Crystal record: VRu3Ge2 (P4/mmm)

The starting structure is a calculated one from the Alexandria database (agm005770838).

We optimised the atoms and lattice with plane-wave r2SCAN in our DFT code, keeping the symmetry. We then ran the hybrid HSE06 (our DFT code) on the result. For comparison we relaxed it with PBEsol (our DFT code) and the machine-learned potential PET-OMat-S.

Computing times, on virtual CPUs of a shared AMD EPYC server
Method | k-points | One run
r2SCAN (our DFT code) | 12×12×4 | 72 s on 2 CPUs
r2SCAN (VASP) | 12×12×4 | not given
PBEsol (our DFT code) | 12×12×4 | 48 s on 1 CPU
r2SCAN (our DFT code, second run) | 12×12×4 | 61 s on 1 CPU
HSE06 (our DFT code) | 11×11×4 | 2.1 min on 8 CPUs
HSE12 (our DFT code) | 11×11×4 | 1.9 min on 8 CPUs
PET-OMat-S | n/a | under 1 s on 1 CPU
One run is the wall time to compute the 6-atom cell from scratch, at fixed geometry with those k-points, plus any analysis of its bands, orbitals and charges, which differs between methods.

r2SCAN tends to overstate a metal's moments. HSE06 tends to make a metal's bands too wide and its moments too large, so a GGA is often nearer to measurement. The density of states is a broadened average over interpolated bands, and can be 20% or more from the value at the Fermi level itself. Bulk VRu3Ge2 was computed with parallel spins. At its relaxed geometry under PBEsol, the lower of two antiparallel starts ends within 15 meV per magnetic atom, so the true order is left open. That test may not hold for r2SCAN, which finds much larger moments.

The crystal is tetragonal (P4/mmm). Its primitive cell in fractional coordinates:
a, b, c = 2.999, 2.999, 9.032 Å; α, β, γ = 90°, 90°, 90°
V 0 0 0
Ge 0 0 0.3321
Ge 0 0 0.6679
Ru 0.5 0.5 0.5
Ru 0.5 0.5 0.1692
Ru 0.5 0.5 0.8308

At 0 K, PBEsol finds no imaginary vibration at the zone centre.

Property | r2SCAN | HSE06 | PBEsol | PET-OMat-S
Formation energy (eV/atom) | −0.280 | n/a | −0.297 | −0.238
Spin moment per atom (μB) | 0.17 | 0.18 | 0.12 | n/a
Volume per atom (Å³) | 13.54 | n/a | 13.36 | 13.86
Bulk modulus (GPa) | n/a | n/a | 244 | 213
Density of states at E_F (states/eV per atom) | 0.35 | 0.12 | 0.54 | n/a
Shear modulus (GPa) | n/a | n/a | 105 | 77

It has no band gap in r2SCAN, and the states at the Fermi level are mainly V d and Ru d. It has none in HSE06 or HSE12 either.